Relaxed structures from a DFT study of B on Y's site in Y2O3 (Ia-3)

They can include metastable forms and reference structures, such as a clean host or a free molecule. Learned potentials proposed many of the starting structures, and made any amorphous part.

A periodic cell (BO48Y31), relaxed in DD-RSH-CAM:
80
Lattice="0 0 -10.6087 0 10.6087 0 10.6087 0 0" pbc="T T T"
Y 0.003 5.277 -10.602
Y 7.932 7.615 -10.58
Y 2.658 2.988 -10.54
O 3.84 1.381 -9.563
O 6.761 3.906 -9.575
O 1.433 9.953 -9.607
O 1.471 6.779 -9.539
O 8.903 9.067 -9.337
O 1.07 3.851 -9.2
O 6.321 6.749 -9.222
O 4.203 9.079 -9.21
O 6.633 0.999 -9.147
O 3.899 4.242 -9.134
O 9.247 6.291 -9.11
O 9.31 1.744 -9.047
Y 10.489 7.966 -8.358
Y 5.33 2.634 -8.327
Y 8.323 0.043 -8.001
Y 3.015 0.057 -7.973
Y 7.607 5.264 -7.959
Y 2.284 5.324 -7.937
Y 10.567 2.661 -7.598
Y 5.329 7.95 -7.597
O 1.386 1.015 -6.793
O 3.924 6.352 -6.782
O 6.696 9.565 -6.78
O 4.24 1.472 -6.721
O 6.355 3.798 -6.686
O 9.22 4.281 -6.736
O 1.037 6.813 -6.69
O 9.636 9.149 -6.659
O 6.805 6.677 -6.352
O 3.791 9.225 -6.366
O 1.499 3.949 -6.321
O 9.168 1.392 -6.241
Y 10.599 0.012 -5.28
Y 2.654 2.31 -5.325
Y 7.97 3 -5.272
Y 0 5.326 -5.295
Y 5.316 5.293 -5.306
Y 2.651 7.593 -5.296
Y 7.976 8.322 -5.326
Y 5.323 10.598 -5.335
O 6.755 1.381 -4.283
O 3.826 3.904 -4.263
O 9.15 6.724 -4.218
O 1.505 9.204 -4.183
O 6.34 9.095 -3.961
O 3.936 1.044 -3.855
O 1.111 1.489 -3.865
O 9.581 3.847 -3.896
O 4.247 6.752 -3.927
O 6.699 4.263 -3.806
O 1.371 6.36 -3.771
O 9.229 9.545 -3.812
Y 5.316 2.64 -3.008
Y 10.569 7.972 -2.974
Y 2.382 10.594 -2.75
Y 7.59 0.016 -2.657
Y 2.995 5.249 -2.657
Y 8.316 5.317 -2.632
Y 10.528 2.63 -2.318
Y 5.333 7.927 -2.34
O 9.032 1.28 -1.72
O 1.402 4.135 -1.452
O 6.683 6.328 -1.494
O 3.922 9.494 -1.516
O 6.243 1.429 -1.397
O 4.235 3.78 -1.376
O 9.601 6.824 -1.353
O 1.096 9.334 -1.236
O 3.823 6.635 -1.068
O 6.777 9.195 -1.067
O 9.133 3.986 -1.024
O 1.484 1.022 -0.811
B 1.223 10.371 -0.291
Y 7.983 2.28 -0.023
Y 5.321 5.258 -0.012
Y 2.772 8.212 -0.009
Y 5.324 10.588 -0.014

A periodic cell (BO48Y31, charge -1, net moment 1 μB), relaxed in DD-RSH-CAM:
80
Lattice="0 0 -10.6087 0 10.6087 0 10.6087 0 0" pbc="T T T"
Y 10.601 5.286 -10.589
Y 7.966 7.617 -10.557
Y 2.762 8.228 -10.596
Y 2.661 2.981 -10.548
O 1.451 10.014 -9.693
O 3.821 1.369 -9.571
O 6.751 3.9 -9.576
O 1.472 6.761 -9.565
O 8.947 9.071 -9.333
O 1.07 3.843 -9.209
O 6.336 6.75 -9.217
O 4.224 9.075 -9.208
O 6.63 0.994 -9.142
O 9.315 1.741 -9.053
O 3.895 4.233 -9.137
O 9.243 6.269 -9.112
Y 5.306 2.611 -8.325
Y 10.574 8.014 -8.289
Y 8.327 0.033 -8.002
Y 7.61 5.257 -7.961
Y 2.272 5.317 -7.945
Y 2.949 10.576 -7.929
Y 10.567 2.662 -7.598
Y 5.336 7.956 -7.587
O 1.395 1.098 -6.797
O 3.912 6.35 -6.8
O 6.715 9.567 -6.783
O 4.238 1.457 -6.714
O 6.342 3.789 -6.683
O 9.211 4.266 -6.726
O 0.97 6.703 -6.692
O 9.562 9.119 -6.642
O 9.176 1.375 -6.251
O 1.505 3.944 -6.321
O 6.801 6.672 -6.349
O 3.912 9.221 -6.302
Y 2.602 7.639 -5.398
Y 0.041 10.568 -5.356
Y 5.352 0.004 -5.34
Y 2.663 2.32 -5.333
Y 7.973 2.988 -5.277
Y 0.001 5.298 -5.279
Y 5.305 5.308 -5.304
Y 7.972 8.315 -5.308
O 6.782 1.392 -4.257
O 3.832 3.917 -4.26
O 9.145 6.71 -4.21
O 1.513 9.198 -4.184
O 3.961 1.059 -3.857
O 1.122 1.478 -3.889
O 9.567 3.82 -3.884
O 4.244 6.769 -3.936
O 6.355 9.108 -3.94
O 6.698 4.268 -3.808
O 1.369 6.368 -3.783
O 9.245 9.545 -3.815
Y 5.322 2.649 -3.001
Y 10.573 7.976 -2.981
Y 2.405 10.595 -2.787
Y 2.993 5.273 -2.674
Y 7.607 0.009 -2.645
Y 8.316 5.314 -2.627
Y 10.542 2.609 -2.318
Y 5.333 7.93 -2.338
O 9.046 1.266 -1.694
O 1.403 4.138 -1.464
O 6.685 6.326 -1.486
O 3.925 9.5 -1.511
O 6.249 1.436 -1.391
O 4.242 3.795 -1.377
O 9.609 6.824 -1.356
O 1.098 9.356 -1.291
O 3.82 6.648 -1.066
O 6.783 9.196 -1.051
O 9.13 3.98 -1.026
O 1.484 1.054 -0.899
B 1.232 10.404 -0.368
Y 7.983 2.28 -0.015
Y 5.318 5.27 -0.002
Y 5.309 10.593 -0.003

A periodic cell (BO48Y31, charge -2), relaxed in DD-RSH-CAM:
80
Lattice="0 0 -10.6087 0 10.6087 0 10.6087 0 0" pbc="T T T"
Y 2.616 3.021 -10.576
Y 7.969 7.593 -10.589
Y 2.621 8.315 -10.564
O 3.811 1.381 -9.601
O 6.76 3.923 -9.56
O 1.477 6.636 -9.599
O 9.813 1.519 -9.499
O 8.914 9.031 -9.325
O 1.062 3.844 -9.212
O 9.226 6.236 -9.152
O 6.338 6.743 -9.218
O 4.361 9.159 -9.217
O 6.738 1.097 -9.129
O 3.896 4.241 -9.141
O 1.546 9.33 -8.894
Y 5.29 2.65 -8.284
Y 10.595 7.995 -8.315
Y 2.298 5.33 -7.972
Y 8.293 10.527 -7.971
Y 2.984 10.577 -7.951
Y 7.616 5.272 -7.932
Y 0.069 2.662 -7.609
Y 5.334 7.957 -7.616
O 9.256 4.233 -6.786
O 3.939 6.346 -6.803
O 6.695 9.562 -6.783
O 1.39 1.087 -6.722
O 4.252 1.485 -6.68
O 6.315 3.83 -6.71
O 1.062 6.79 -6.713
O 9.138 1.408 -6.557
O 9.564 9.153 -6.602
O 1.506 3.919 -6.363
O 3.844 9.207 -6.36
O 6.811 6.686 -6.349
Y 2.67 2.286 -5.27
Y 0.006 5.344 -5.345
Y 5.339 5.288 -5.312
Y 2.657 7.616 -5.338
Y 7.977 8.306 -5.279
Y 5.287 10.592 -5.292
Y 10.506 0.099 -5.207
Y 8.089 2.882 -5.171
O 6.658 1.386 -4.337
O 3.845 3.922 -4.252
O 9.121 6.686 -4.287
O 1.5 9.254 -4.295
O 9.654 3.993 -3.928
O 1.418 6.35 -3.865
O 4.279 6.814 -3.93
O 6.388 9.162 -3.912
O 3.915 1.008 -3.794
O 1.188 1.487 -3.778
O 6.717 4.241 -3.832
O 9.244 9.465 -3.76
Y 5.313 2.642 -3.028
Y 0.039 7.926 -2.986
Y 7.731 0.106 -2.744
Y 8.31 5.323 -2.673
Y 2.282 10.474 -2.655
Y 3.007 5.319 -2.647
Y 10.433 2.595 -2.472
Y 5.339 7.993 -2.289
O 1.42 4.248 -1.49
O 6.671 6.337 -1.5
O 1.285 8.895 -1.525
O 3.972 9.616 -1.466
O 6.407 1.501 -1.41
O 4.254 3.798 -1.381
O 9.561 6.762 -1.398
O 9.363 0.972 -1.115
O 9.095 3.901 -1.074
O 3.851 6.696 -1.038
O 6.807 9.215 -1.03
O 0.987 1.44 -0.597
B 10.321 1.207 -0.145
Y 7.856 2.372 -0.022
Y 0.009 5.292 -0.031
Y 5.29 5.315 -0.011
Y 5.354 10.581 -0.005

A periodic cell (BO48Y31, charge +1, net moment 1 μB), relaxed in DD-RSH-CAM:
80
Lattice="0 0 -10.6087 0 10.6087 0 10.6087 0 0" pbc="T T T"
Y 10.601 5.275 -10.601
Y 7.933 7.607 -10.588
Y 2.669 2.981 -10.539
O 3.864 1.378 -9.555
O 6.765 3.913 -9.58
O 1.431 9.966 -9.601
O 1.471 6.771 -9.536
O 8.909 9.062 -9.333
O 6.713 1.045 -9.155
O 1.056 3.823 -9.185
O 6.321 6.756 -9.218
O 4.208 9.089 -9.207
O 9.386 1.712 -9.145
O 3.895 4.241 -9.128
O 9.243 6.287 -9.106
Y 5.335 2.644 -8.317
Y 10.491 7.939 -8.349
Y 3.022 0.058 -7.966
Y 7.599 5.281 -7.955
Y 8.272 10.541 -7.95
Y 2.293 5.337 -7.939
Y 5.305 7.932 -7.594
Y 0.049 2.72 -7.505
O 1.394 1.034 -6.776
O 3.915 6.347 -6.776
O 6.685 9.547 -6.787
O 4.249 1.472 -6.715
O 6.36 3.807 -6.687
O 9.234 4.277 -6.745
O 1.032 6.81 -6.684
O 9.611 9.131 -6.647
O 9.158 1.397 -6.358
O 3.79 9.229 -6.361
O 1.497 3.944 -6.314
O 6.798 6.677 -6.346
Y 10.593 0.004 -5.284
Y 2.673 2.305 -5.302
Y 7.96 2.998 -5.289
Y 5.312 5.3 -5.297
Y 10.604 5.343 -5.274
Y 2.647 7.6 -5.291
Y 7.964 8.3 -5.299
Y 5.316 10.597 -5.326
O 6.768 1.375 -4.287
O 3.826 3.906 -4.259
O 9.146 6.725 -4.213
O 1.492 9.216 -4.185
O 6.336 9.094 -3.955
O 3.936 1.042 -3.854
O 1.099 1.482 -3.866
O 9.573 3.837 -3.906
O 4.238 6.754 -3.921
O 6.699 4.254 -3.813
O 1.364 6.371 -3.763
O 9.226 9.558 -3.813
Y 5.305 2.648 -3.02
Y 10.564 7.98 -2.965
Y 7.59 0 -2.663
Y 2.986 5.249 -2.653
Y 2.381 10.598 -2.746
Y 8.306 5.322 -2.639
Y 10.524 2.634 -2.322
Y 5.328 7.923 -2.337
O 9.021 1.282 -1.7
O 6.679 6.329 -1.491
O 3.926 9.506 -1.501
O 6.233 1.442 -1.4
O 4.237 3.782 -1.375
O 1.394 4.129 -1.439
O 9.602 6.818 -1.35
O 1.101 9.338 -1.228
O 3.816 6.638 -1.067
O 6.775 9.2 -1.061
O 9.112 3.983 -1.031
O 1.468 1.027 -0.803
B 1.225 10.373 -0.287
Y 7.866 2.319 -0.142
Y 5.309 5.273 -0.008
Y 2.773 8.212 -0.004
Y 5.323 10.576 -0.004

A periodic cell (BO48Y31, charge -1, atomic moments summing to 0.5 μB), relaxed in r2SCAN:
80
Lattice="0 0 -10.6087 0 10.6087 0 10.6087 0 0" pbc="T T T"
Y 5.268 5.358 -10.603
Y 2.604 8.336 -10.57
O 6.766 3.967 -9.556
O 1.481 6.63 -9.613
O 3.807 1.393 -9.516
O 9.745 1.439 -9.546
O 8.934 9.076 -9.387
O 1.034 3.802 -9.261
O 9.226 6.26 -9.166
O 6.351 6.798 -9.224
O 4.351 9.168 -9.236
O 6.722 1.119 -9.12
O 3.899 4.244 -9.145
O 1.526 9.358 -8.885
Y 5.278 2.669 -8.283
Y 10.59 7.987 -8.335
Y 2.291 5.306 -7.992
Y 7.616 5.328 -7.96
Y 8.298 10.547 -8.007
Y 3.003 10.577 -7.946
Y 0.061 2.651 -7.643
Y 5.328 7.975 -7.624
O 1.398 1.065 -6.77
O 9.238 4.241 -6.834
O 3.929 6.34 -6.829
O 6.717 9.575 -6.799
O 4.29 1.519 -6.656
O 6.346 3.828 -6.689
O 1.03 6.768 -6.704
O 9.588 9.117 -6.633
O 9.14 1.397 -6.466
O 1.481 3.901 -6.372
O 6.806 6.694 -6.334
O 3.868 9.218 -6.337
Y 5.325 0.001 -5.303
Y 2.661 2.283 -5.284
Y 7.936 2.98 -5.34
Y 5.3 5.306 -5.302
Y 10.602 5.321 -5.344
Y 2.643 7.623 -5.343
Y 7.978 8.312 -5.297
Y 0.021 10.6 -5.32
O 3.798 3.923 -4.263
O 9.111 6.679 -4.287
O 1.512 9.257 -4.315
O 6.835 1.364 -4.242
O 9.541 3.811 -3.968
O 3.912 0.969 -3.882
O 1.029 1.488 -3.856
O 4.262 6.814 -3.943
O 6.393 9.136 -3.901
O 6.662 4.241 -3.831
O 1.384 6.331 -3.848
O 9.26 9.607 -3.779
Y 5.212 2.602 -2.963
Y 0.048 7.968 -2.981
Y 3.013 5.337 -2.653
Y 8.259 5.33 -2.686
Y 7.645 10.58 -2.626
Y 2.292 0.004 -2.549
Y 0 2.755 -2.386
Y 5.29 7.979 -2.301
O 1.392 4.221 -1.542
O 6.658 6.352 -1.516
O 1.229 8.969 -1.498
O 3.957 9.577 -1.492
O 6.431 1.527 -1.402
O 4.31 3.905 -1.384
O 9.557 6.78 -1.413
O 9.336 1.041 -1.264
O 9.092 3.916 -1.101
O 6.797 9.252 -1.058
O 3.808 6.714 -1.039
O 0.968 1.38 -0.613
B 10.274 1.166 -0.206
Y 5.26 0.046 -0.038
Y 7.842 2.401 -0.004
Y 2.685 2.935 -0.048
Y -0.001 5.308 -0.019
Y 7.964 7.617 -0.002
